Relaxed structures: AgAl3

One point defect at a time was put into AgAl3: Al vacancy (next to 3 Ag and 9 Al); Al vacancy (next to 4 Ag and 8 Al). The perfect cell has 36 atoms. Its lattice was held, and the atoms relaxed.

A neutral Al vacancy (next to 3 Ag and 9 Al) in AgAl3 (C2/m), 36-atom cell, relaxed in PBE (VASP):
35
Lattice="5.5524 4.4392 -4.6967 -5.5524 4.4392 4.6967 8.744 0 4.9274" pbc="T T T"
Al 7.715 4.439 -3.464
Al 5.157 4.439 -2.331
Al 2.59 4.439 -1.158
Ag 4.766 2.955 0.063
Ag 9.576 4.439 0.144
Ag 4.766 5.923 0.063
Al 2.188 2.944 1.25
Al 11.709 3.004 1.343
Al 6.949 4.439 1.314
Al 2.188 5.934 1.25
Al 11.709 5.874 1.343
Al 6.949 1.449 1.364
Al -0.398 2.955 2.38
Al 4.372 4.439 2.444
Al -0.398 5.923 2.38
Al 4.406 1.465 2.497
Al 9.149 2.957 2.54
Al 9.149 5.921 2.54
Al 4.406 7.413 2.497
Al -2.974 2.949 3.513
Al -2.974 5.93 3.513
Al 1.806 1.485 3.627
Al 1.806 4.439 3.6
Al 1.806 7.394 3.627
Al 6.586 2.954 3.685
Al 6.586 5.925 3.685
Ag 3.996 2.953 4.842
Ag -0.789 4.439 4.792
Ag 3.996 5.925 4.842
Ag 8.716 1.476 4.915
Ag 8.729 4.439 4.938
Ag 8.716 7.402 4.915
Al 1.396 2.991 6.06
Al 6.106 4.439 6.106
Al 3.477 4.439 7.278

A neutral Al vacancy (next to 4 Ag and 8 Al) in AgAl3 (C2/m), 36-atom cell, relaxed in PBE (VASP):
{"group": "C2/m", "cell": {"a": 14.545, "b": 8.878, "c": 10.037, "beta": 110.37}, "sites": [["Ag", "2c", 0, 0, 0.5], ["Ag", "4h", 0, 0.3329, 0.5], ["Ag", "4i", 0.1716, 0.5, 0.1647], ["Ag", "8j", 0.1628, 0.1653, 0.1638], ["Al", "4g", 0, 0.3328, 0], ["Al", "4i", 0.0004, 0.5, 0.7493], ["Al", "4i", 0.1615, 0, 0.9234], ["Al", "4i", 0.1674, 0, 0.415], ["Al", "4i", 0.168, 0.5, 0.6669], ["Al", "8j", 0.0007, 0.166, 0.7532], ["Al", "8j", 0.1661, 0.3331, 0.9165], ["Al", "8j", 0.1663, 0.1666, 0.6663], ["Al", "8j", 0.168, 0.3331, 0.4164]]}
